Relaxed structures: Ni4InSb

Films of Ni4InSb with (11-20) faces were cut to different thicknesses. Each has the bulk's composition, and bare surfaces. Indices refer to the conventional cell of the ordered crystal (P-6m2). The in-plane lattice was held at the bulk's, and all atoms relaxed.

The (11-20) surface of Ni4InSb (P-6m2), 4.3 Å film, relaxed in PBE (VASP):
12
Lattice="5.2807 0 0 0 7.4472 0 0 0 15.1499" pbc="T T F"
In 2.64 5.954 6.065
Sb 0 1.48 6.19
Ni 2.64 1.556 6.546
Ni 0 5.925 6.551
Ni 1.337 3.713 7.115
Ni 3.944 3.713 7.115
Ni 1.337 7.437 8.034
Ni 3.944 7.437 8.034
Ni 0 2.202 8.599
Ni 2.64 5.279 8.604
Sb 0 5.204 8.96
In 2.64 2.23 9.085

The (11-20) surface of Ni4InSb (P-6m2), 6.4 Å film, relaxed in PBE (VASP):
18
Lattice="5.2807 0 0 0 7.4472 0 0 0 17.2997" pbc="T T F"
Sb 0 1.522 6.185
In 2.64 6.013 6.227
Ni 2.64 1.155 6.447
Ni 0 6.479 6.674
Ni 1.342 3.689 6.797
Ni 3.939 3.689 6.797
Ni 0 2.224 8.65
In 2.64 2.361 8.65
Sb 0 4.918 8.65
Ni 2.64 5.055 8.65
Ni 1.344 7.41 8.65
Ni 3.937 7.41 8.65
Ni 1.342 3.689 10.503
Ni 3.939 3.689 10.503
Ni 0 6.479 10.626
Ni 2.64 1.155 10.853
Sb 0 1.522 11.115
In 2.64 6.013 11.073

The (11-20) surface of Ni4InSb (P-6m2), 8.6 Å film, relaxed in PBE (VASP):
24
Lattice="5.2807 0 0 0 7.4472 0 0 0 19.4496" pbc="T T F"
In 2.64 6.018 6.086
Sb 0 1.436 6.318
Ni 2.64 1.189 6.566
Ni 0 6.349 6.584
Ni 1.348 3.661 6.764
Ni 3.933 3.661 6.764
Ni 2.64 5.109 8.469
Ni 1.315 0.02 8.594
Ni 3.966 0.02 8.594
Sb 0 4.903 8.606
Ni 0 2.363 8.708
In 2.64 2.506 8.761
Ni 0 6.087 10.742
In 2.64 6.23 10.688
Sb 0 1.18 10.844
Ni 1.315 3.744 10.855
Ni 3.966 3.744 10.855
Ni 2.64 1.386 10.981
Ni 1.348 7.385 12.686
Ni 3.933 7.385 12.686
Ni 0 2.625 12.866
Ni 2.64 4.912 12.883
Sb 0 5.16 13.132
In 2.64 2.294 13.364
